Relaxed structures: Bi4S3Te3

Biaxial strain was applied to a sheet of Bi4S3Te3 in its plane. Positive strain is tensile. Only the atoms relaxed in the strained cells.

A sheet of Bi4S3Te3, relaxed in PBEsol (GPAW):
10
Lattice="7.1191 0 0 0 4.1531 0 0 0 20.8286" pbc="T T F"
Te 4.763 0 6.521
S 1.273 2.077 7.176
Bi 5.964 2.077 8.34
Bi 2.468 0 8.552
Te 0 0 10.414
S 3.56 2.077 10.414
Bi 4.651 0 12.277
Bi 1.155 2.077 12.489
S 5.846 2.077 13.652
Te 2.356 0 14.307

A sheet of Bi4S3Te3, +0.8% biaxial strain in its plane, relaxed in PBEsol (GPAW):
10
Lattice="7.1754 0 0 0 4.187 0 0 0 20.8286" pbc="T T F"
Te 4.803 0 6.555
S 1.282 2.093 7.203
Bi 6.017 2.093 8.355
Bi 2.483 0 8.563
Te 0 0 10.414
S 3.588 2.093 10.414
Bi 4.692 0 12.266
Bi 1.159 2.093 12.473
S 5.894 2.093 13.626
Te 2.373 0 14.274

A sheet of Bi4S3Te3, +1.6% biaxial strain in its plane, relaxed in PBEsol (GPAW):
10
Lattice="7.2324 0 0 0 4.2202 0 0 0 20.8286" pbc="T T F"
Te 4.841 0 6.589
S 1.29 2.11 7.229
Bi 6.069 2.11 8.371
Bi 2.498 0 8.574
Te 0 0 10.414
S 3.616 2.11 10.414
Bi 4.734 0 12.255
Bi 1.163 2.11 12.458
S 5.942 2.11 13.599
Te 2.391 0 14.24

A sheet of Bi4S3Te3, +2.4% biaxial strain in its plane, relaxed in PBEsol (GPAW):
10
Lattice="7.2893 0 0 0 4.2535 0 0 0 20.8286" pbc="T T F"
Te 4.88 0 6.623
S 1.299 2.127 7.256
Bi 6.121 2.127 8.387
Bi 2.513 0 8.584
Te 0 0 10.414
S 3.645 2.127 10.414
Bi 4.776 0 12.244
Bi 1.168 2.127 12.442
S 5.991 2.127 13.573
Te 2.409 0 14.206
